Relaxed structures: C10H8Br2Cl2Sb2Pt

In C10H8Br2Cl2Sb2Pt, every Cl atom was replaced by F or I. Each began in the structure of C10H8Br2Cl2Sb2Pt, and the atoms and the lattice relaxed within its symmetry.

C10H8Br2I2Sb2Pt (P-1), relaxed in rVV10:
{"group": "P-1", "cell": {"a": 4.082, "b": 8.563, "c": 11.788, "alpha": 97.39, "beta": 99.79, "gamma": 90.01}, "sites": [["Br", "2i", 0.2193, 0.7989, 0.4411], ["C", "2i", 0.3023, 0.7589, 0.6041], ["C", "2i", 0.3088, 0.5978, 0.6176], ["C", "2i", 0.3448, 0.889, 0.6867], ["C", "2i", 0.3632, 0.5352, 0.7238], ["C", "2i", 0.42, 0.6155, 0.8348], ["H", "2i", 0.2686, 0.5132, 0.5391], ["H", "2i", 0.3328, 0.0077, 0.6629], ["H", "2i", 0.3593, 0.4064, 0.7159], ["H", "2i", 0.4582, 0.5509, 0.9095], ["I", "2i", 0.0607, 0.7523, 0.124], ["Pt", "1a", 0, 0, 0], ["Sb", "2i", 0.4335, 0.8606, 0.863]]}
